Relaxed structures: PtCuAl4

Films of PtCuAl4 with (001) faces were cut to different thicknesses. Each has the bulk's composition, and bare surfaces. Indices refer to the conventional cell of the ordered crystal (C2/m). On the cubic axes of the simpler crystal in which Cu and Pt aren't told apart, (001) is of the type {311}. The in-plane lattice was held at the bulk's, and all atoms relaxed.

PtCuAl4 (C2/m), relaxed in PBEsol:
{"group": "C2/m", "cell": {"a": 13.638, "b": 4.097, "c": 7.16, "beta": 99.85}, "sites": [["Al", "4i", 0.0598, 0, 0.6809], ["Al", "4i", 0.0653, 0.5, 0.1907], ["Al", "4i", 0.1867, 0, 0.0665], ["Al", "4i", 0.1881, 0.5, 0.5584], ["Cu", "4i", 0.1261, 0, 0.3765], ["Pt", "4i", 0.1241, 0.5, 0.8719]]}

The (001) surface of PtCuAl4 (C2/m), 7.0 Å film, relaxed in r2SCAN:
12
Lattice="7.1301 0.0003 0 -1.1804 3.929 0 0 0 19.1137" pbc="T T F"
Al 2.405 0.722 6.666
Pt 4.74 1.424 7.056
Al 0.037 2.153 7.347
Al 4.789 3.581 8.212
Cu 1.177 0.354 8.719
Al 3.582 1.076 9.197
Al 1.19 2.499 9.916
Cu 3.595 3.222 10.395
Al 5.933 3.924 10.901
Al 4.736 1.423 11.766
Pt 0.032 2.152 12.057
Al 2.368 2.853 12.447

The (001) surface of PtCuAl4 (C2/m), 7.0 Å film, relaxed in PBEsol:
12
Lattice="7.1201 0.0001 0 -1.1788 3.9238 0 0 0 19.1137" pbc="T T F"
Al 2.406 0.723 6.66
Pt 4.734 1.422 7.061
Al 0.032 2.149 7.337
Al 4.777 3.574 8.217
Cu 1.174 0.353 8.713
Al 3.575 1.074 9.206
Al 1.191 2.497 9.908
Cu 3.592 3.218 10.401
Al 5.93 3.921 10.896
Al 4.733 1.422 11.777
Pt 0.032 2.148 12.053
Al 2.359 2.848 12.453

The (001) surface of PtCuAl4 (C2/m), 14.1 Å film, relaxed in r2SCAN:
24
Lattice="7.1301 0.0003 0 -1.1804 3.929 0 0 0 26.1567" pbc="T T F"
Al 2.404 0.722 6.653
Pt 4.736 1.423 7.048
Al 0.038 2.153 7.38
Al 4.766 3.574 8.223
Cu 1.175 0.353 8.703
Al 3.567 1.072 9.191
Al 1.198 2.502 9.958
Cu 3.553 3.209 10.415
Al 5.891 3.912 10.821
Al 4.735 1.423 11.736
Pt 0.004 2.143 12.178
Al 2.401 2.863 12.614
Al 1.194 0.359 13.542
Pt 3.591 1.079 13.979
Al 5.99 1.8 14.421
Al 3.653 3.239 15.336
Cu 0.042 0.013 15.742
Al 2.397 0.72 16.199
Al 0.028 2.15 16.966
Cu 2.42 2.869 17.454
Al 4.779 3.578 17.933
Al 3.558 1.069 18.777
Pt 5.99 1.799 19.109
Al 1.192 2.5 19.504

The (001) surface of PtCuAl4 (C2/m), 14.1 Å film, relaxed in PBEsol:
24
Lattice="7.1201 0.0001 0 -1.1788 3.9238 0 0 0 26.1567" pbc="T T F"
Al 2.407 0.723 6.652
Pt 4.731 1.421 7.056
Al 0.033 2.149 7.372
Al 4.751 3.566 8.228
Cu 1.172 0.352 8.704
Al 3.559 1.069 9.2
Al 1.197 2.499 9.956
Cu 3.548 3.205 10.422
Al 5.885 3.907 10.822
Al 4.729 1.421 11.742
Pt 0.006 2.141 12.173
Al 2.399 2.86 12.616
Al 1.191 0.358 13.541
Pt 3.584 1.077 13.983
Al 5.981 1.797 14.415
Al 3.646 3.235 15.335
Cu 0.042 0.013 15.735
Al 2.393 0.719 16.201
Al 0.031 2.148 16.957
Cu 2.418 2.866 17.453
Al 4.78 3.575 17.929
Al 3.557 1.069 18.784
Pt 5.979 1.796 19.101
Al 1.183 2.494 19.505

The (001) surface of PtCuAl4 (C2/m), 21.1 Å film, relaxed in r2SCAN:
36
Lattice="7.1301 0.0003 0 -1.1804 3.929 0 0 0 33.1997" pbc="T T F"
Al 2.404 0.722 6.652
Pt 4.736 1.423 7.041
Al 0.041 2.154 7.375
Al 4.768 3.574 8.21
Cu 1.178 0.354 8.699
Al 3.574 1.074 9.186
Al 1.2 2.502 9.952
Cu 3.559 3.211 10.405
Al 5.9 3.914 10.826
Al 4.733 1.422 11.733
Pt -0.002 2.141 12.163
Al 2.394 2.861 12.603
Al 1.182 0.355 13.535
Pt 3.581 1.076 13.967
Al 5.984 1.798 14.418
Al 3.613 3.227 15.325
Cu 0.026 0.008 15.725
Al 2.378 0.714 16.19
Al 0.04 2.154 17.01
Cu 2.392 2.86 17.474
Al 4.755 3.57 17.875
Al 3.564 1.071 18.782
Pt 5.967 1.793 19.233
Al 1.236 2.513 19.664
Al 0.023 0.007 20.597
Pt 2.419 0.727 21.036
Al 4.815 1.447 21.466
Al 2.468 2.883 22.374
Cu 4.808 3.586 22.795
Al 1.218 0.366 23.248
Al 5.973 1.795 24.014
Cu 1.24 2.514 24.501
Al 3.599 3.223 24.99
Al 2.377 0.714 25.825
Pt 4.812 1.446 26.159
Al 0.014 2.146 26.548

The (001) surface of PtCuAl4 (C2/m), 21.1 Å film, relaxed in PBEsol:
36
Lattice="7.1201 0.0001 0 -1.1788 3.9238 0 0 0 33.1997" pbc="T T F"
Al 2.404 0.722 6.655
Pt 4.729 1.421 7.053
Al 0.033 2.149 7.375
Al 4.751 3.566 8.221
Cu 1.172 0.352 8.706
Al 3.564 1.071 9.2
Al 1.197 2.499 9.957
Cu 3.552 3.206 10.417
Al 5.89 3.909 10.832
Al 4.724 1.419 11.742
Pt -0.002 2.138 12.166
Al 2.39 2.857 12.61
Al 1.178 0.354 13.539
Pt 3.574 1.074 13.975
Al 5.975 1.795 14.419
Al 3.608 3.223 15.329
Cu 0.026 0.008 15.726
Al 2.374 0.713 16.193
Al 0.041 2.151 17.007
Cu 2.389 2.857 17.474
Al 4.748 3.565 17.871
Al 3.559 1.069 18.781
Pt 5.96 1.791 19.225
Al 1.236 2.51 19.661
Al 0.025 0.007 20.59
Pt 2.416 0.726 21.034
Al 4.81 1.445 21.457
Al 2.465 2.88 22.368
Cu 4.804 3.582 22.782
Al 1.217 0.366 23.242
Al 5.971 1.794 24
Cu 1.242 2.512 24.494
Al 3.604 3.222 24.979
Al 2.381 0.715 25.824
Pt 4.805 1.444 26.147
Al 0.01 2.142 26.545
